Relaxed structures: Cs2SnHg2Te4

One point defect at a time was put into Cs2SnHg2Te4: Hg-on-Sn antisite; Cs vacancy; Hg vacancy. The perfect cell has 36 atoms. Its lattice was held, and the atoms relaxed.

Cs2SnHg2Te4 (P-1), relaxed in PBEsol:
{"group": "P-1", "cell": {"a": 4.688, "b": 8.727, "c": 8.824, "alpha": 107.74, "beta": 105.4, "gamma": 90.0}, "sites": [["Cs", "2i", 0.1316, 0.5733, 0.2633], ["Hg", "2i", 0.3352, 0.0297, 0.6715], ["Sn", "1a", 0, 0, 0], ["Te", "2i", 0.1972, 0.1723, 0.3929], ["Te", "2i", 0.4944, 0.2459, 0.9889]]}

A neutral Hg-on-Sn antisite in Cs2SnHg2Te4 (P-1), 36-atom cell, relaxed in PBEsol:
36
Lattice="-5.7486 2.3438 -8.2789 -8.5066 -7.0313 0.001 -2.7579 9.375 8.2799" pbc="T T T"
Hg -8.843 -0.232 -8.021
Hg -6.024 1.89 -7.947
Te -6.706 -0.231 -6.159
Cs -9.199 2.323 -4.816
Cs -9.276 -2.33 -4.681
Cs -5.077 2.286 -3.57
Cs -13.551 0.086 -3.539
Te -7.624 -4.414 -2.183
Te -7.658 4.733 -2.114
Te -7.79 0.039 -2.044
Te -16.29 2.682 -1.802
Te -11.142 7.044 -1.555
Te -11.388 -2.261 -1.435
Te -2.982 -0.108 -1.448
Te -11.321 2.392 -1.435
Hg -5.628 -0.018 -0.309
Hg -14.002 2.374 -0.285
Sn -8.506 -2.241 -0.241
Hg -5.649 4.725 -0.215
Sn -8.471 7.012 -0.061
Hg -2.844 2.327 0.001
Sn -8.467 2.421 0.069
Hg -6.385 -4.979 0.151
Hg -11.358 4.843 0.201
Hg -11.316 0.085 0.314
Te -5.704 -2.378 1.401
Te -5.586 2.349 1.386
Te -5.529 7.078 1.413
Te -13.904 4.613 1.547
Te -0.661 1.985 1.724
Te -9.221 4.751 1.988
Te -9.192 0.137 2.076
Cs -3.293 4.667 3.384
Cs -11.842 2.402 3.644
Cs -7.722 7.038 4.678
Cs -7.793 2.494 4.805

A neutral Cs vacancy in Cs2SnHg2Te4 (P-1), 36-atom cell, relaxed in PBEsol:
35
Lattice="-5.7486 2.3438 -8.2789 -8.5066 -7.0313 0.001 -2.7579 9.375 8.2799" pbc="T T T"
Sn -5.746 2.338 -8.253
Hg -8.622 0.03 -8.049
Cs -9.259 -2.347 -4.757
Cs -9.012 2.329 -4.692
Cs -13.547 -0.114 -3.534
Te -7.739 -4.64 -2.005
Te -7.804 -0.032 -1.964
Te -16.24 2.309 -2.026
Te -7.773 4.699 -1.978
Te -11.353 -2.367 -1.398
Te -2.862 0.026 -1.422
Te -11.349 2.322 -1.43
Te -11.356 7.045 -1.449
Hg -5.575 0.075 -0.343
Hg -5.584 4.598 -0.304
Hg -14.113 2.325 -0.24
Sn -8.51 -2.327 0.025
Sn -8.522 2.341 0.021
Sn -8.517 7.017 -0.018
Hg -11.399 -0.031 0.247
Hg -11.439 4.693 0.213
Hg -2.866 2.341 0.288
Te -5.632 -2.289 1.403
Te -5.649 2.326 1.448
Te -14.179 4.693 1.394
Te -5.657 6.999 1.395
Te -0.717 2.294 2.023
Te -9.325 4.694 2.017
Te -9.247 9.385 1.992
Te -9.292 0.026 2.056
Cs -3.432 4.67 3.511
Cs -12.029 2.371 3.552
Cs -7.831 7.15 4.736
Cs -7.843 2.354 4.772
Hg -8.367 4.727 8.055

A neutral Hg vacancy in Cs2SnHg2Te4 (P-1), 36-atom cell, relaxed in PBEsol (doubtful: a reported test of magnetic order or of stability may not show what is said of it):
35
Lattice="-5.7486 2.3438 -8.2789 -8.5066 -7.0313 0.001 -2.7579 9.375 8.2799" pbc="T T T"
Te -6.767 -0.113 -6.31
Te -6.584 4.528 -6.192
Cs -9.3 -2.443 -4.634
Cs -9.308 2.308 -4.649
Cs -13.496 0.059 -3.632
Cs -5.227 2.284 -3.378
Te -7.714 -0.115 -1.997
Te -7.77 5.063 -1.902
Te -7.672 9.195 -1.818
Te -2.71 0.068 -1.603
Te -11.426 -2.508 -1.456
Te -11.384 2.544 -1.443
Te -11.224 7.155 -1.433
Hg -10.38 0.012 -0.819
Hg -5.442 4.952 -0.313
Hg -13.655 6.476 -0.269
Hg -13.856 2.398 -0.133
Sn -8.385 -2.841 0.009
Sn -8.492 11.595 0.044
Hg -3.143 -2.116 0.069
Sn -8.696 2.891 0.054
Sn -8.643 7.115 0.148
Hg -2.992 2.075 0.304
Hg -6.662 0.077 0.628
Te -5.638 -2.464 1.411
Te -5.558 2.525 1.409
Te -5.924 7.109 1.418
Te -14.315 4.591 1.633
Te -9.336 0.043 1.883
Te -9.375 4.983 1.994
Cs -11.888 2.355 3.407
Cs -3.393 4.82 3.398
Cs -7.706 2.349 4.506
Cs -7.825 7.046 4.842
Te -10.211 4.423 6.328
